PtNiGa (C2/m)

The starting structure is a calculated one from the Open Quantum Materials Database.

Method
Our DFT code relaxed the cell in r2SCAN, with our DFT code's soft PAW datasets, plane waves to 500 eV, Gaussian smearing of 0.1 eV. That geometry also served for the hybrid HSE06 (our DFT code). A copy was also relaxed with PBEsol (our DFT code).

Computing times, on virtual CPUs of a shared Intel Xeon server
Method | k-points | One run
r2SCAN (our DFT code) | 11×11×8 | 1.7 min on 2 CPUs
r2SCAN (VASP) | 11×11×8 | not given
PBEsol (our DFT code) | 11×11×8 | 97 s on 1 CPU
r2SCAN (our DFT code, second run) | 11×11×8 | 80 s on 2 CPUs
HSE06 (our DFT code) | 10×10×8 | 95 s on 8 CPUs
One run is the wall time to compute the 6-atom cell from scratch, at fixed geometry with those k-points, plus any analysis of its bands, orbitals and charges, which differs between methods.

The properties listed below are for a state with no moment on Ni. HSE06 tends to make a metal's bands too wide and its moments too large, so a GGA is often nearer to measurement. The density of states is a broadened average over interpolated bands, and can be 20% or more from the value at the Fermi level itself.

Structure
data_PtNiGa
_symmetry_space_group_name_H-M 'C2/m'
_symmetry_Int_Tables_number 12
_cell_length_a 8.229
_cell_length_b 3.769
_cell_length_c 5.265
_cell_angle_alpha 90
_cell_angle_beta 103.17
_cell_angle_gamma 90
loop_
_atom_site_label
_atom_site_fract_x
_atom_site_fract_y
_atom_site_fract_z
Ni1 0 0 0
Ni2 0 0 0.5
Ga1 0.6443 0 0.3039
Pt1 0.3251 0 0.1966

Properties
Formation energy (eV/atom): r2SCAN gives −0.485, PBEsol gives −0.496
Volume per atom (Å³): r2SCAN gives 13.25, PBEsol gives 13.10
Bulk modulus (GPa): PBEsol gives 210
Density of states at E_F (states/eV per atom): r2SCAN gives 0.43, HSE06 gives 0.31, PBEsol gives 0.45
Shear modulus (GPa): PBEsol gives 69
Debye temperature from elasticity (K): PBEsol gives 319

It has no band gap in r2SCAN, and the states at the Fermi level are mainly Ni d and Pt d. It has none in HSE06 either.

Stability
At 0 K, PBEsol finds no imaginary vibration at the zone centre.